Relaxed structures: MgCd4S3Se2

In MgCd4S3Se2, every Cd atom was replaced by Mn, Zn, Hg or Pb. Each began in the structure of MgCd4S3Se2, and the atoms and the lattice relaxed within its symmetry.

MgCd4S3Se2 (R3m), relaxed in r2SCAN (our DFT code):
{"group": "R3m", "cell": {"a": 4.196, "c": 51.506}, "sites": [["Cd", "3a", 0, 0, 0.2044], ["Cd", "3a", 0, 0, 0.3962], ["Cd", "3a", 0, 0, 0.8003], ["Cd", "3a", 0, 0, 0.9974], ["Mg", "3a", 0, 0, 0.6013], ["S", "3a", 0, 0, 0.3468], ["S", "3a", 0, 0, 0.5538], ["S", "3a", 0, 0, 0.9479], ["Se", "3a", 0, 0, 0.153], ["Se", "3a", 0, 0, 0.7489]]}

MgCd4S3Se2 (R3m), relaxed in PBEsol (our DFT code):
{"group": "R3m", "cell": {"a": 4.167, "c": 51.039}, "sites": [["Cd", "3a", 0, 0, 0.0024], ["Cd", "3a", 0, 0, 0.1998], ["Cd", "3a", 0, 0, 0.6038], ["Cd", "3a", 0, 0, 0.7956], ["Mg", "3a", 0, 0, 0.3986], ["S", "3a", 0, 0, 0.0519], ["S", "3a", 0, 0, 0.4465], ["S", "3a", 0, 0, 0.6531], ["Se", "3a", 0, 0, 0.2511], ["Se", "3a", 0, 0, 0.8471]]}

MgCd4S3Se2 (R3m), relaxed in SCAN+rVV10 (VASP):
{"group": "R3m", "cell": {"a": 4.172, "c": 51.289}, "sites": [["Cd", "3a", 0, 0, 0.2044], ["Cd", "3a", 0, 0, 0.3959], ["Cd", "3a", 0, 0, 0.7999], ["Cd", "3a", 0, 0, 0.9976], ["Mg", "3a", 0, 0, 0.6016], ["S", "3a", 0, 0, 0.3469], ["S", "3a", 0, 0, 0.5541], ["S", "3a", 0, 0, 0.9481], ["Se", "3a", 0, 0, 0.1529], ["Se", "3a", 0, 0, 0.7487]]}

MgCd4S3Se2 (R3m), relaxed in HSE12 (our DFT code):
{"group": "R3m", "cell": {"a": 4.195, "c": 51.453}, "sites": [["Cd", "3a", 0, 0, 0.2044], ["Cd", "3a", 0, 0, 0.3962], ["Cd", "3a", 0, 0, 0.8003], ["Cd", "3a", 0, 0, 0.9975], ["Mg", "3a", 0, 0, 0.6012], ["S", "3a", 0, 0, 0.3469], ["S", "3a", 0, 0, 0.5537], ["S", "3a", 0, 0, 0.9479], ["Se", "3a", 0, 0, 0.1529], ["Se", "3a", 0, 0, 0.7489]]}

MgMn4S3Se2 (R3m), spin-polarized, not the ground state, relaxed in PBEsol (our DFT code):
{"group": "R3m", "cell": {"a": 4.005, "c": 49.151}, "sites": [["Mg", "3a", 0, 0, 0.6013], ["Mn", "3a", 0, 0, 0.2037], ["Mn", "3a", 0, 0, 0.3959], ["Mn", "3a", 0, 0, 0.7997], ["Mn", "3a", 0, 0, 0.9992], ["S", "3a", 0, 0, 0.3474], ["S", "3a", 0, 0, 0.5513], ["S", "3a", 0, 0, 0.9508], ["Se", "3a", 0, 0, 0.1522], ["Se", "3a", 0, 0, 0.7486]]}

MgMn4S3Se2 (R3m), spin-polarized, not the ground state, relaxed in HSE06 (our DFT code):
{"group": "R3m", "cell": {"a": 4.088, "c": 50.179}, "sites": [["Mg", "3a", 0, 0, 0.3988], ["Mn", "3a", 0, 0, 0.0015], ["Mn", "3a", 0, 0, 0.2], ["Mn", "3a", 0, 0, 0.6039], ["Mn", "3a", 0, 0, 0.7961], ["S", "3a", 0, 0, 0.0503], ["S", "3a", 0, 0, 0.4476], ["S", "3a", 0, 0, 0.6528], ["Se", "3a", 0, 0, 0.2514], ["Se", "3a", 0, 0, 0.8475]]}

MgMn4S3Se2 (R3m), spin-polarized, not the ground state, relaxed in HSE12 (our DFT code):
{"group": "R3m", "cell": {"a": 4.09, "c": 50.212}, "sites": [["Mg", "3a", 0, 0, 0.6012], ["Mn", "3a", 0, 0, 0.2039], ["Mn", "3a", 0, 0, 0.3961], ["Mn", "3a", 0, 0, 0.8], ["Mn", "3a", 0, 0, 0.9984], ["S", "3a", 0, 0, 0.3472], ["S", "3a", 0, 0, 0.5525], ["S", "3a", 0, 0, 0.9496], ["Se", "3a", 0, 0, 0.1525], ["Se", "3a", 0, 0, 0.7486]]}

MgZn4S3Se2 (R3m), relaxed in r2SCAN (our DFT code):
{"group": "R3m", "cell": {"a": 3.927, "c": 48.146}, "sites": [["Mg", "3a", 0, 0, 0.3989], ["S", "3a", 0, 0, 0.0481], ["S", "3a", 0, 0, 0.4499], ["S", "3a", 0, 0, 0.6512], ["Se", "3a", 0, 0, 0.2514], ["Se", "3a", 0, 0, 0.8493], ["Zn", "3a", 0, 0, 0.2006], ["Zn", "3a", 0, 0, 0.6028], ["Zn", "3a", 0, 0, 0.7984], ["Zn", "3a", 0, 0, 0.9995]]}

MgZn4S3Se2 (R3m), relaxed in PBEsol (our DFT code):
{"group": "R3m", "cell": {"a": 3.906, "c": 47.927}, "sites": [["Mg", "3a", 0, 0, 0.601], ["S", "3a", 0, 0, 0.3489], ["S", "3a", 0, 0, 0.5498], ["S", "3a", 0, 0, 0.9522], ["Se", "3a", 0, 0, 0.1507], ["Se", "3a", 0, 0, 0.7487], ["Zn", "3a", 0, 0, 0.0007], ["Zn", "3a", 0, 0, 0.2015], ["Zn", "3a", 0, 0, 0.3972], ["Zn", "3a", 0, 0, 0.7994]]}

MgZn4S3Se2 (R3m), relaxed in HSE12 (our DFT code):
{"group": "R3m", "cell": {"a": 3.942, "c": 48.315}, "sites": [["Mg", "3a", 0, 0, 0.3989], ["S", "3a", 0, 0, 0.0484], ["S", "3a", 0, 0, 0.4497], ["S", "3a", 0, 0, 0.6513], ["Se", "3a", 0, 0, 0.2514], ["Se", "3a", 0, 0, 0.8492], ["Zn", "3a", 0, 0, 0.2005], ["Zn", "3a", 0, 0, 0.6028], ["Zn", "3a", 0, 0, 0.7982], ["Zn", "3a", 0, 0, 0.9997]]}

MgHg4S3Se2 (R3m), relaxed in PBEsol (our DFT code):
{"group": "R3m", "cell": {"a": 4.201, "c": 51.254}, "sites": [["Hg", "3a", 0, 0, 0.2051], ["Hg", "3a", 0, 0, 0.396], ["Hg", "3a", 0, 0, 0.8004], ["Hg", "3a", 0, 0, 0.9971], ["Mg", "3a", 0, 0, 0.6016], ["S", "3a", 0, 0, 0.3466], ["S", "3a", 0, 0, 0.5538], ["S", "3a", 0, 0, 0.9472], ["Se", "3a", 0, 0, 0.1533], ["Se", "3a", 0, 0, 0.749]]}

MgHg4S3Se2 (R3m), relaxed in HSE06 (our DFT code):
{"group": "R3m", "cell": {"a": 4.227, "c": 51.669}, "sites": [["Hg", "3a", 0, 0, 0.2048], ["Hg", "3a", 0, 0, 0.3962], ["Hg", "3a", 0, 0, 0.8004], ["Hg", "3a", 0, 0, 0.997], ["Mg", "3a", 0, 0, 0.6014], ["S", "3a", 0, 0, 0.3467], ["S", "3a", 0, 0, 0.554], ["S", "3a", 0, 0, 0.9473], ["Se", "3a", 0, 0, 0.1532], ["Se", "3a", 0, 0, 0.749]]}

MgHg4S3Se2 (R3m), relaxed in HSE12 (our DFT code):
{"group": "R3m", "cell": {"a": 4.218, "c": 51.566}, "sites": [["Hg", "3a", 0, 0, 0.2047], ["Hg", "3a", 0, 0, 0.3962], ["Hg", "3a", 0, 0, 0.8004], ["Hg", "3a", 0, 0, 0.9971], ["Mg", "3a", 0, 0, 0.6014], ["S", "3a", 0, 0, 0.3467], ["S", "3a", 0, 0, 0.554], ["S", "3a", 0, 0, 0.9473], ["Se", "3a", 0, 0, 0.1531], ["Se", "3a", 0, 0, 0.749]]}

MgPb4S3Se2 (R3m), unstable to distortion according to a learned potential, relaxed in PBEsol (our DFT code):
{"group": "R3m", "cell": {"a": 4.121, "c": 65.298}, "sites": [["Mg", "3a", 0, 0, 0.3999], ["Pb", "3a", 0, 0, 0.0085], ["Pb", "3a", 0, 0, 0.1996], ["Pb", "3a", 0, 0, 0.606], ["Pb", "3a", 0, 0, 0.7931], ["S", "3a", 0, 0, 0.0578], ["S", "3a", 0, 0, 0.4392], ["S", "3a", 0, 0, 0.6541], ["Se", "3a", 0, 0, 0.249], ["Se", "3a", 0, 0, 0.8426]]}

MgPb4S3Se2 (R3m), unstable to distortion according to a learned potential, relaxed in SCAN+rVV10 (VASP):
{"group": "R3m", "cell": {"a": 4.082, "c": 66.602}, "sites": [["Mg", "3a", 0, 0, 0.6002], ["Pb", "3a", 0, 0, 0.2075], ["Pb", "3a", 0, 0, 0.3938], ["Pb", "3a", 0, 0, 0.8005], ["Pb", "3a", 0, 0, 0.9912], ["S", "3a", 0, 0, 0.3456], ["S", "3a", 0, 0, 0.5615], ["S", "3a", 0, 0, 0.9417], ["Se", "3a", 0, 0, 0.1574], ["Se", "3a", 0, 0, 0.7507]]}

MgPb4S3Se2 (R3m), unstable to distortion according to a learned potential, relaxed in HSE06 (our DFT code):
{"group": "R3m", "cell": {"a": 4.138, "c": 67.623}, "sites": [["Mg", "3a", 0, 0, 0.5998], ["Pb", "3a", 0, 0, 0.208], ["Pb", "3a", 0, 0, 0.3946], ["Pb", "3a", 0, 0, 0.8013], ["Pb", "3a", 0, 0, 0.9916], ["S", "3a", 0, 0, 0.345], ["S", "3a", 0, 0, 0.561], ["S", "3a", 0, 0, 0.9409], ["Se", "3a", 0, 0, 0.1572], ["Se", "3a", 0, 0, 0.7505]]}

MgPb4S3Se2 (R3m), unstable to distortion according to a learned potential, relaxed in HSE12 (our DFT code):
{"group": "R3m", "cell": {"a": 4.118, "c": 68.109}, "sites": [["Mg", "3a", 0, 0, 0.5998], ["Pb", "3a", 0, 0, 0.2082], ["Pb", "3a", 0, 0, 0.3946], ["Pb", "3a", 0, 0, 0.8014], ["Pb", "3a", 0, 0, 0.9916], ["S", "3a", 0, 0, 0.3449], ["S", "3a", 0, 0, 0.5611], ["S", "3a", 0, 0, 0.9407], ["Se", "3a", 0, 0, 0.1572], ["Se", "3a", 0, 0, 0.7505]]}

MgMn4S3Se2 (R3m), held on the lattice of MgCd4S3Se2, spin-polarized, relaxed in r2SCAN (our DFT code):
{"group": "R3m", "cell": {"a": 4.196, "c": 51.505}, "sites": [["Mg", "3a", 0, 0, 0.6013], ["Mn", "3a", 0, 0, 0.2034], ["Mn", "3a", 0, 0, 0.3963], ["Mn", "3a", 0, 0, 0.7999], ["Mn", "3a", 0, 0, 0.9988], ["S", "3a", 0, 0, 0.3476], ["S", "3a", 0, 0, 0.552], ["S", "3a", 0, 0, 0.9503], ["Se", "3a", 0, 0, 0.152], ["Se", "3a", 0, 0, 0.7485]]}

MgMn4S3Se2 (R3m), held on the lattice of MgCd4S3Se2, spin-polarized, relaxed in PBEsol (our DFT code):
{"group": "R3m", "cell": {"a": 4.167, "c": 51.035}, "sites": [["Mg", "3a", 0, 0, 0.6014], ["Mn", "3a", 0, 0, 0.2033], ["Mn", "3a", 0, 0, 0.3962], ["Mn", "3a", 0, 0, 0.7997], ["Mn", "3a", 0, 0, 0.9992], ["S", "3a", 0, 0, 0.3476], ["S", "3a", 0, 0, 0.5514], ["S", "3a", 0, 0, 0.951], ["Se", "3a", 0, 0, 0.1518], ["Se", "3a", 0, 0, 0.7484]]}

MgMn4S3Se2 (R3m), held on the lattice of MgCd4S3Se2, spin-polarized, relaxed in HSE06 (our DFT code):
{"group": "R3m", "cell": {"a": 4.202, "c": 51.54}, "sites": [["Mg", "3a", 0, 0, 0.3988], ["Mn", "3a", 0, 0, 0.0014], ["Mn", "3a", 0, 0, 0.2], ["Mn", "3a", 0, 0, 0.6037], ["Mn", "3a", 0, 0, 0.7964], ["S", "3a", 0, 0, 0.05], ["S", "3a", 0, 0, 0.4477], ["S", "3a", 0, 0, 0.6525], ["Se", "3a", 0, 0, 0.2515], ["Se", "3a", 0, 0, 0.8479]]}

MgMn4S3Se2 (R3m), held on the lattice of MgCd4S3Se2, spin-polarized, relaxed in HSE12 (our DFT code):
{"group": "R3m", "cell": {"a": 4.195, "c": 51.451}, "sites": [["Mg", "3a", 0, 0, 0.6012], ["Mn", "3a", 0, 0, 0.2037], ["Mn", "3a", 0, 0, 0.3963], ["Mn", "3a", 0, 0, 0.8], ["Mn", "3a", 0, 0, 0.9986], ["S", "3a", 0, 0, 0.3474], ["S", "3a", 0, 0, 0.5524], ["S", "3a", 0, 0, 0.9498], ["Se", "3a", 0, 0, 0.1521], ["Se", "3a", 0, 0, 0.7485]]}
